Relaxed structures: Ru3Ga

Films of Ru3Ga with (0001) faces were cut to different thicknesses. Each has the bulk's composition, and bare surfaces. The in-plane lattice was held at the bulk's, and all atoms relaxed.

Ru3Ga (P63/mmc), spin-polarized, relaxed in PBE (GPAW):
{"group": "P6_3/mmc", "cell": {"a": 5.45, "c": 4.358}, "sites": [["Ga", "2c", "1/3", "2/3", 0.25], ["Ru", "6h", 0.1697, 0.3394, 0.75]]}

The (0001) surface of Ru3Ga (P63/mmc), 4.4 Å film, spin-polarized, relaxed in PBE (GPAW):
8
Lattice="5.4499 0 0 -2.7249 4.7197 0 0 0 15.1786" pbc="T T F"
Ga 0 3.146 6.346
Ru 1.365 0.788 6.594
Ru 4.085 0.788 6.594
Ru 2.725 3.144 6.594
Ru 0 1.576 8.585
Ru -1.36 3.932 8.585
Ru 1.36 3.932 8.585
Ga 2.725 1.573 8.833

The (0001) surface of Ru3Ga (P63/mmc), 6.5 Å film, spin-polarized, relaxed in PBE (GPAW):
12
Lattice="5.4499 0 0 -2.7249 4.7197 0 0 0 17.3572" pbc="T T F"
Ga 0 3.146 6.257
Ru 1.348 0.778 6.613
Ru 4.102 0.778 6.613
Ru 2.725 3.163 6.613
Ga 2.725 1.573 8.679
Ru 0 1.65 8.679
Ru -1.296 3.895 8.679
Ru 1.296 3.895 8.679
Ru 1.348 0.778 10.744
Ru 4.102 0.778 10.744
Ru 2.725 3.163 10.744
Ga 0 3.146 11.1

The (0001) surface of Ru3Ga (P63/mmc), 8.7 Å film, spin-polarized, relaxed in PBE (GPAW):
16
Lattice="5.4499 0 0 -2.7249 4.7197 0 0 0 19.5358" pbc="T T F"
Ga 0 3.146 6.284
Ru 1.346 0.777 6.598
Ru 4.104 0.777 6.598
Ru 2.725 3.166 6.598
Ga 2.725 1.573 8.643
Ru 0 1.63 8.683
Ru -1.313 3.905 8.683
Ru 1.313 3.905 8.683
Ru 1.412 0.815 10.853
Ru 4.038 0.815 10.853
Ga 0 3.146 10.893
Ru 2.725 3.09 10.853
Ru 0 1.554 12.937
Ru -1.379 3.943 12.937
Ru 1.379 3.943 12.937
Ga 2.725 1.573 13.252
